Crystal record: Cu2Fe2TeO6 (C2/m)

Cu2Fe2TeO6 was built from Ag2Ni2TeO6 (C2/m) by replacing Ag by Cu, then replacing Ni by Fe.

How was it computed?
The geometry is from r2SCAN (our DFT code, 500 eV cutoff) under symmetry constraints. Values from PBEsol (our DFT code) follow a separate relaxation.

Computing times, on virtual CPUs of a shared AMD EPYC server
Method | k-points | One run
r2SCAN (our DFT code) | 7×7×6 | 3 min on 1 CPU
r2SCAN (VASP) | 7×7×6 | not given
PBEsol (our DFT code) | 7×7×6 | 1.8 min on 1 CPU
r2SCAN (our DFT code, second run) | 7×7×6 | 64 s on 2 CPUs
HSE06 (our DFT code) | 7×7×6 | 1.9 min on 12 CPUs
One run is the wall time to compute the 11-atom cell from scratch, at fixed geometry with those k-points, plus any analysis of its bands, orbitals and charges, which differs between methods.

A machine-learned potential finds that this structure, once disturbed, distorts and gains at least 123 meV per atom. r2SCAN often misses the gap of magnetic compounds like this one. The density of states is a broadened average over interpolated bands, and can be 20% or more from the value at the Fermi level itself. Bulk Cu2Fe2TeO6 was computed with parallel spins. At its relaxed geometry under PBEsol, the lower of two antiparallel starts ends about 20 meV per magnetic atom higher, and no other order was tried.

Where are the atoms?
The crystal is monoclinic (C2/m). Its primitive cell in extended XYZ format, in Å:
11
Lattice="2.7936 -4.427 0.1015 2.7936 4.427 0.1015 -2.3818 0 5.1216" pbc="T T T"
O 0.54 0 3.861
O 2.665 0 1.464
O 2.683 -2.907 1.633
O 0.522 2.907 3.692
O 0.522 -2.907 3.692
O 2.683 2.907 1.633
Fe 1.603 -1.357 2.662
Fe 1.603 1.357 2.662
Cu 2.794 -1.628 0.102
Cu 2.794 1.628 0.102
Te -1.191 0 2.561

What does the calculation predict?
Property | r2SCAN | PBEsol
Formation energy (eV/atom) | −0.899 | −0.741
Spin moment per atom (μB) | 0.73 | 0.73
Volume per atom (Å³) | 11.71 | 11.48
Density of states within 0.4 eV of E_F (states/eV per atom) | 0.28 | 0.45

It has no band gap in r2SCAN, and the states at the Fermi level are mainly Cu d and O p. The hybrid HSE06 in the program VASP has no result, as it failed a test of convergence. PBEsol+DMFT in the program w2dynamics has no result, as it moved more charge than its fixed density allows.

What is known of its stability?
At 0 K, the machine-learned potential PET-OMat-S finds it unstable against strain.